Crystal record: Ti3Fe2Ge (Fd-3m)

The starting structure is that of Ta3Ni2Si (Fd-3m), with Ni replaced by Fe, Ta replaced by Ti, and Si replaced by Ge.

VASP relaxed the atoms and the lattice in PBE, with PBE PAW potentials (Ti_pv, Fe_pv, Ge_d), a 520 eV cutoff, Gaussian smearing of 0.1 eV and 4×4×4 k-points along the computed cell's own vectors. The spins are collinear and spin–orbit coupling is left out, so no moment has an orbital part. An atom's moment is the part within a sphere round it, so the atoms' moments needn't add up to the cell's.

Computing times, on virtual CPUs of a shared server
Method | k-points | Work | Runs | Total CPU time
PBE (VASP) | 4×4×4 | 1 cell of 24 atoms, relaxed | 4 | 3.1 h
A total includes any relaxation, mostly from another method's geometry, and further runs for band edges, spin states, other properties or references, whose cells and meshes can differ.

The PBE formation energy is against the pure elements, each relaxed by the same method, and has no fitted corrections. In a test on known compounds, such values lay typically 0.05 eV per atom from measured enthalpies, and over 0.18 in one case of ten. It doesn't show whether the crystal is stable against other compounds.

The crystal is cubic, Fd-3m (No. 227, origin choice 1), with a = 11.055 Å. These and the sites are of the conventional cell, and the computed one has 24 atoms.

Element | Site | Position | Spin moment in PBE (μB)
Ti | 48f | 0, 0, 0.3065 | 0.00
Fe | 32e | 0.1606, 0.1606, 0.3394 | 0.00
Ge | 16c | 0.1250, 0.1250, 0.1250 | 0.00

Property | Method and value
Net spin moment of the 24-atom cell | PBE gives 0.00 μB
Formation energy | PBE gives −0.416 eV/atom
Volume | PBE gives 14.07 Å³ per atom

In PBE the state given has no atom with a moment of 0.1 μB or more, and no gap or one of under 0.1 eV. Its spins started with sizes of 3 μB on Fe. The crystal was first relaxed from a start with parallel spins, and two other patterns of signs were then tried at that geometry. Both ended with much the same moments as the first. An order that wasn't tried may lie lower. The relaxation kept the symmetry of the atoms and their starting spins. Any distortions of under 0.02 Å were then averaged out.